Relaxed structures: Li2H6PtO6

Sheets with different numbers of (0001) layers were taken from layered Li2H6PtO6, stacked as in the bulk. Each sheet stands free in vacuum, and its atoms and in-plane lattice relaxed.

Li2H6PtO6 (P-3), relaxed in HSE06+D3 (VASP):
{"group": "P-3", "cell": {"a": 5.311, "c": 4.463}, "sites": [["H", "6g", 0.1362, 0.774, 0.59], ["Li", "2d", "1/3", "2/3", 0.0484], ["O", "6g", 0.0051, 0.685, 0.7587], ["Pt", "1a", 0, 0, 0]]}

Li2H6PtO6 (P-3), relaxed in rev-vdW-DF2 (VASP):
{"group": "P-3", "cell": {"a": 5.373, "c": 4.432}, "sites": [["H", "6g", 0.1382, 0.7753, 0.5816], ["Li", "2d", "1/3", "2/3", 0.0456], ["O", "6g", 0.0057, 0.683, 0.7543], ["Pt", "1a", 0, 0, 0]]}

Li2H6PtO6 (P-3), relaxed in LDA (SIESTA):
{"group": "P-3", "cell": {"a": 5.241, "c": 4.17}, "sites": [["H", "6g", 0.1481, 0.7825, 0.5541], ["Li", "2d", "1/3", "2/3", 0.0327], ["O", "6g", 0.0035, 0.68, 0.7397], ["Pt", "1a", 0, 0, 0]]}

A sheet of Li2H6PtO6 (P-3), 1 layer, unstable to distortion according to a learned potential, relaxed in HSE06+D3 (VASP):
15
Lattice="5.2944 0 0 -2.6472 4.5851 0 0 0 16.71" pbc="T T F"
H -0.145 1.608 6.541
H 1.327 3.656 6.541
H -1.182 3.907 6.541
O -0.785 1.457 7.243
O 1.778 3.177 7.243
O -0.993 4.537 7.243
Li 2.647 1.528 7.959
Pt 0 0 8.355
Li 0 3.057 8.751
O 3.64 0.048 9.467
O 0.869 1.408 9.467
O 3.432 3.128 9.467
H 3.829 0.678 10.169
H 1.32 0.929 10.169
H 2.792 2.977 10.169

A sheet of Li2H6PtO6 (P-3), 1 layer, unstable to distortion according to a learned potential, relaxed in rev-vdW-DF2 (VASP):
15
Lattice="5.32 0 0 -2.66 4.6073 0 0 0 16.71" pbc="T T F"
H -0.12 1.622 6.525
H 1.315 3.692 6.525
H -1.195 3.9 6.525
O -0.782 1.483 7.229
O 1.767 3.188 7.229
O -0.984 4.543 7.229
Li 2.66 1.536 7.961
Pt 0 0 8.355
Li 0 3.072 8.749
O 3.644 0.064 9.481
O 0.893 1.419 9.481
O 3.442 3.124 9.481
H 3.855 0.707 10.185
H 1.345 0.915 10.185
H 2.78 2.985 10.185

A sheet of Li2H6PtO6 (P-3), 1 layer, unstable to distortion according to a learned potential, relaxed in r2SCAN+D3(BJ) (VASP):
15
Lattice="5.248 0 0 -2.624 4.5449 0 0 0 16.71" pbc="T T F"
H -0.098 1.622 6.553
H 1.268 3.649 6.553
H -1.17 3.818 6.553
O -0.769 1.479 7.233
O 1.728 3.139 7.233
O -0.959 4.472 7.233
Li 2.624 1.515 7.991
Pt 0 0 8.355
Li 0 3.03 8.72
O 3.583 0.073 9.477
O 0.896 1.406 9.477
O 3.393 3.066 9.477
H 3.794 0.727 10.157
H 1.356 0.896 10.157
H 2.722 2.922 10.157

A sheet of Li2H6PtO6 (P-3), 1 layer, unstable to distortion according to a learned potential, relaxed in LDA (SIESTA):
15
Lattice="5.0948 0 0 -2.5474 4.4122 0 0 0 16.71" pbc="T T F"
H 0.049 1.631 6.614
H -1.159 3.554 6.614
H 1.11 3.639 6.614
O -0.72 1.456 7.214
O 1.647 3.061 7.214
O -0.927 4.308 7.214
Li 2.547 1.471 7.975
Pt 0 0 8.355
Li 0 2.941 8.735
O 3.474 0.104 9.496
O 0.901 1.351 9.496
O 3.267 2.956 9.496
H 1.437 0.773 10.096
H 3.707 0.858 10.096
H 2.498 2.781 10.096

A sheet of Li2H6PtO6 (P-3), 2 layers, relaxed in HSE06+D3 (VASP):
30
Lattice="5.3015 0 0 -2.6508 4.5913 0 0 0 21.1442" pbc="T T F"
H -0.174 1.566 6.49
H 1.382 3.657 6.49
H -1.208 3.959 6.49
O -0.784 1.459 7.226
O 1.779 3.182 7.226
O -0.995 4.541 7.226
Li 2.651 1.53 7.979
Pt 0 0 8.341
Li 0 3.061 8.542
O 3.613 0.028 9.408
O 0.868 1.448 9.408
O 3.471 3.115 9.408
H 3.728 0.643 10.152
H 1.343 1.041 10.152
H 2.881 2.907 10.152
H -0.23 1.684 10.992
H 1.307 3.55 10.992
H -1.077 3.948 10.992
O -0.82 1.476 11.736
O 1.783 3.143 11.736
O -0.963 4.563 11.736
Li 2.651 1.53 12.603
Pt 0 0 12.803
Li 0 3.061 13.165
O 3.646 0.05 13.918
O 0.871 1.409 13.918
O 3.435 3.132 13.918
H 3.858 0.632 14.654
H 1.269 0.934 14.654
H 2.825 3.025 14.654

A sheet of Li2H6PtO6 (P-3), 2 layers, relaxed in rev-vdW-DF2 (VASP):
30
Lattice="5.3485 0 0 -2.6743 4.6319 0 0 0 21.1442" pbc="T T F"
H -0.167 1.566 6.481
H 1.401 3.705 6.481
H -1.235 3.993 6.481
O -0.789 1.482 7.229
O 1.785 3.207 7.229
O -0.996 4.574 7.229
Li 2.674 1.544 7.979
Pt 0 0 8.364
Li 0 3.088 8.53
O 3.628 0.03 9.438
O 0.887 1.475 9.438
O 3.508 3.127 9.438
H 3.756 0.661 10.193
H 1.369 1.049 10.193
H 2.898 2.922 10.193
H -0.224 1.71 10.951
H 1.305 3.583 10.951
H -1.081 3.971 10.951
O -0.834 1.505 11.706
O 1.788 3.157 11.706
O -0.954 4.601 11.706
Li 2.674 1.544 12.614
Pt 0 0 12.78
Li 0 3.088 13.166
O 3.67 0.058 13.915
O 0.889 1.425 13.915
O 3.464 3.149 13.915
H 3.909 0.639 14.663
H 1.273 0.927 14.663
H 2.841 3.066 14.663

A sheet of Li2H6PtO6 (P-3), 2 layers, relaxed in LDA (SIESTA):
30
Lattice="5.1776 0 0 -2.5888 4.4839 0 0 0 21.1442" pbc="T T F"
H -0.033 1.552 6.675
H -1.229 3.736 6.675
H 1.261 3.68 6.675
O -0.748 1.446 7.351
O 1.71 3.113 7.351
O -0.962 4.408 7.351
Li 2.589 1.495 8.154
Pt 0 0 8.496
Li 0 2.989 8.617
O 3.491 0.038 9.566
O 0.876 1.442 9.566
O 3.399 3.004 9.566
H 3.646 0.704 10.328
H 1.376 0.975 10.328
H 2.745 2.805 10.328
H -0.156 1.679 10.816
H 1.213 3.509 10.816
H -1.057 3.78 10.816
O -0.811 1.48 11.579
O 1.713 3.042 11.579
O -0.902 4.446 11.579
Li 2.589 1.495 12.528
Pt 0 0 12.648
Li 0 2.989 12.99
O 3.551 0.076 13.794
O 0.879 1.371 13.794
O 3.337 3.037 13.794
H 3.818 0.748 14.469
H 1.327 0.804 14.469
H 2.621 2.932 14.469
